Relaxed structures: MnCo2Sn

The amount of Ge in MnCo2Sn was varied, by putting it in place of one Sn atom in cells of 32 and 16 atoms. In each cell the atoms and the lattice relaxed.

Ge substituting for Sn in MnCo2Sn (P4/mmm), 12.5% Ge, spin-polarized, relaxed in PBEsol:
{"group": "I4/mmm", "cell": {"a": 8.09, "c": 12.47}, "sites": [["Co", "16n", 0, 0.2439, 0.3797], ["Co", "16n", 0, 0.2502, 0.1248], ["Ge", "2b", 0, 0, 0.5], ["Mn", "8f", 0.25, 0.25, 0.25], ["Mn", "8h", 0.2487, 0.2487, 0.5], ["Sn", "2a", 0, 0, 0], ["Sn", "4c", 0, 0.5, 0], ["Sn", "4d", 0, 0.5, 0.25], ["Sn", "4e", 0, 0, 0.2507]]}

Ge substituting for Sn in MnCo2Sn (P4/mmm), 25% Ge, spin-polarized, relaxed in PBEsol:
{"group": "I4/mmm", "cell": {"a": 8.052, "c": 6.197}, "sites": [["Co", "16n", 0, 0.2439, 0.2607], ["Ge", "2b", 0, 0, 0.5], ["Mn", "8h", 0.2491, 0.2491, 0], ["Sn", "2a", 0, 0, 0], ["Sn", "4c", 0, 0.5, 0]]}
